Relaxed structures: Pb3Sn2S2Se3

Biaxial strain was applied to Pb3Sn2S2Se3 in the (10-10) plane. Positive strain is tensile. Indices refer to the conventional cell of the ordered crystal (R-3m). The atoms and the rest of the lattice relaxed, so that the only stress is the imposed one.

Pb3Sn2S2Se3 (R-3m), +1% biaxial strain in the (10-10) plane, relaxed in PBE (VASP):
{"group": "C2/m", "cell": {"a": 7.369, "b": 4.335, "c": 17.896, "beta": 98.29}, "sites": [["Pb", "2a", 0, 0, 0], ["Pb", "4i", 0.2009, 0, 0.6049], ["S", "4i", 0.1994, 0.5, 0.0982], ["Se", "2d", 0, 0.5, 0.5], ["Se", "4i", 0.0971, 0, 0.2894], ["Sn", "4i", 0.1013, 0.5, 0.8101]]}

Pb3Sn2S2Se3 (R-3m), +2% biaxial strain in the (10-10) plane, relaxed in PBE (VASP):
{"group": "C2/m", "cell": {"a": 7.306, "b": 4.377, "c": 18.084, "beta": 98.53}, "sites": [["Pb", "2a", 0, 0, 0], ["Pb", "4i", 0.2, 0, 0.6048], ["S", "4i", 0.1994, 0.5, 0.0981], ["Se", "2d", 0, 0.5, 0.5], ["Se", "4i", 0.0978, 0, 0.2896], ["Sn", "4i", 0.0985, 0.5, 0.8099]]}

Pb3Sn2S2Se3 (R-3m), +3% biaxial strain in the (10-10) plane, relaxed in PBE (VASP):
{"group": "C2/m", "cell": {"a": 7.243, "b": 4.42, "c": 18.271, "beta": 98.78}, "sites": [["Pb", "2a", 0, 0, 0], ["Pb", "4i", 0.1993, 0, 0.6047], ["S", "4i", 0.1995, 0.5, 0.0981], ["Se", "2d", 0, 0.5, 0.5], ["Se", "4i", 0.0984, 0, 0.2897], ["Sn", "4i", 0.0963, 0.5, 0.8097]]}

Pb3Sn2S2Se3 (R-3m), +3% biaxial strain in the (10-10) plane, other dimensions held, relaxed in PBE (VASP):
{"group": "C2/m", "cell": {"a": 7.433, "b": 4.42, "c": 18.229, "beta": 97.81}, "sites": [["Pb", "2a", 0, 0, 0], ["Pb", "4i", 0.1985, 0, 0.6047], ["S", "4i", 0.1991, 0.5, 0.098], ["Se", "2d", 0, 0.5, 0.5], ["Se", "4i", 0.098, 0, 0.2899], ["Sn", "4i", 0.0935, 0.5, 0.8096]]}
